Relaxed structures: GeS2

In a sheet of GeS2, every S atom was replaced by O, Se or Te. Each began in the structure of GeS2, and the atoms and the in-plane lattice relaxed within its symmetry.

A sheet of GeO2, relaxed in PBE (GPAW):
3
Lattice="3.0121 0 0 0 3.0121 0 0 0 15.3016" pbc="T T F"
O 0 1.506 6.66
Ge 1.506 1.506 7.651
O 1.506 0 8.642

A sheet of GeSe2, relaxed in PBE (GPAW):
3
Lattice="3.7135 0 0 0 3.7135 0 0 0 16.0338" pbc="T T F"
Se 0 1.857 6.482
Ge 1.857 1.857 8.017
Se 1.857 0 9.551

A sheet of GeSe2, relaxed in SCAN (VASP):
3
Lattice="3.6723 0 0 0 3.6723 0 0 0 16.0338" pbc="T T F"
Se 0 1.836 6.5
Ge 1.836 1.836 8.017
Se 1.836 0 9.534

A sheet of GeTe2, unstable to distortion according to a learned potential, relaxed in PBE (GPAW):
3
Lattice="4.0505 0 0 0 4.0505 0 0 0 16.3241" pbc="T T F"
Te 0 2.025 6.486
Ge 2.025 2.025 8.162
Te 2.025 0 9.839

A sheet of GeSe2, held on the lattice of GeS2, relaxed in PBE (GPAW):
3
Lattice="3.5146 0 0 0 3.5146 0 0 0 15.8547" pbc="T T F"
Se 0 1.757 6.344
Ge 1.757 1.757 7.927
Se 1.757 0 9.511
